V5Ga4 (I4/mmm)

This crystal was derived from V5Al4 (I4/mmm) by replacing Al by Ga.

How was it computed?
r2SCAN: meta-GGA DFT (VASP), gave the structure
PET-OMat-S: machine-learned potential, relaxed for itself

Computing times, on virtual CPUs of a shared AMD EPYC server
Method | k-points | One run
r2SCAN (VASP) | 11×11×11 | 2.7 min on 8 CPUs
MS-PBEl (VASP) | 11×11×11 | 3.8 min on 6 CPUs
PET-OMat-S | n/a | under 1 s on 1 CPU
One run is the wall time to compute the 9-atom cell from scratch, at fixed geometry with those k-points, plus any analysis of its bands, orbitals and charges, which differs between methods.

The density of states is a broadened average over interpolated bands, and can be 20% or more from the value at the Fermi level itself.

Where are the atoms?
data_V5Ga4
_symmetry_space_group_name_H-M 'I4/mmm'
_symmetry_Int_Tables_number 139
_cell_length_a 8.587
_cell_length_b 8.587
_cell_length_c 3.413
_cell_angle_alpha 90
_cell_angle_beta 90
_cell_angle_gamma 90
loop_
_atom_site_label
_atom_site_fract_x
_atom_site_fract_y
_atom_site_fract_z
Ga1 0 0.3177 0
V1 0 0 0
V2 0.3283 0.3283 0

What is known of its stability?
At 0 K, PET-OMat-S finds no imaginary vibration in a supercell of 18 atoms.

What does the calculation predict?
Formation energy (eV/atom): r2SCAN gives −0.192, PET-OMat-S gives −0.142
Volume per atom (Å³): r2SCAN gives 13.98, PET-OMat-S gives 14.31
Bulk modulus (GPa): PET-OMat-S gives 127
Density of states at E_F (states/eV per atom): r2SCAN gives 0.48

It has no band gap in r2SCAN, and the states at the Fermi level are mainly V d.